Orthorhombic YRhAuAg from first principles

The starting structure is a calculated one from the Alexandria database (agm005214169).

Structure relaxed by r2SCAN in a DFT program. Relaxed separately: the hybrid HSE06.

Computing times, on virtual CPUs of a shared AMD EPYC server
Method | k-points | One run
r2SCAN | 10×10×9 | 70 s on 1 CPU
r2SCAN+SOC | 10×10×9 | 77 s on 2 CPUs
HSE06 | 8×8×7 | 48 s on 4 CPUs
PBEsol+DMFT (w2dynamics) | 10×10×10 | not given
One run is the wall time to compute the 4-atom cell from scratch, at fixed geometry with those k-points, plus any analysis of its bands, orbitals and charges, which differs between methods. DMFT's k-points and times are for primitive cells, which can have fewer atoms, and one run covers its bands and all the iterations of its loop.

The plasma energy is the unscreened one, from the bands' slopes on the Fermi surface, which was sampled on a fine grid of its own, and not on the k-mesh. It is not the plasmon's energy, which is shifted by transitions between bands. Among metals that have been measured, Drude fits to optical data mostly come within 10% of such values for simple and noble metals. They are up to about 40% lower for transition metals and their compounds, and lower still for strongly correlated ones. The mean over directions is a root mean square. Spin-orbit coupling can matter with Au: in tests on metals with 5d elements, it lowered the plasma energy by 5% typically and 17% at most. The resistivity is only the part that phonons cause in a perfect, ordered crystal, by the Boltzmann equation with harmonic phonons and no thermal expansion. In tests, half of 74 compounds measured 1.1 to 2 times r2SCAN's value, or 1.2 to 2.1 times PBEsol's, in part from their defects. A quarter measured more, carbides often several times as much, and a few about a third less than was computed. Spin-orbit coupling is left out, and can matter with Au: in tests with Ta, W, Re, Ir and Pt, leaving it out put the resistivity 4 to 36% low. The mean over directions is the inverse of the mean conductivity, and is near a polycrystal's value. HSE06 tends to make a metal's bands too wide and its moments too large, so a GGA is often nearer to measurement.

The crystal is orthorhombic (Pmmm). Its primitive cell in extended XYZ format, in Å:
4
Lattice="3.9953 0 0 0 4.1065 0 0 0 4.4249" pbc="T T T"
Y 0 0 0
Rh 1.998 2.053 0
Ag 0 2.053 2.212
Au 1.998 0 2.212

Method | Formation energy (eV/atom) | Volume per atom (Å³) | Resistivity from phonons at 300 K (mean over directions), in μΩ cm | Drude plasma energy (mean over directions), in eV
r2SCAN | −0.587 | 18.15 | 7.15 | 3.44
HSE06 | −0.639 | 18.15 | n/a | n/a

It has no band gap in r2SCAN. It has none in HSE06 either. Dynamical mean-field theory (PBEsol+DMFT in w2dynamics; U = 4.5 eV and J = 0.67 eV on Rh d) describes the paramagnet at 600 K. Such results depend on U and J. The paramagnet is a Fermi liquid. It has a mass enhancement of 1.0 and no large unscreened d moment.

At 0 K, r2SCAN finds no imaginary vibration in a supercell of 108 atoms.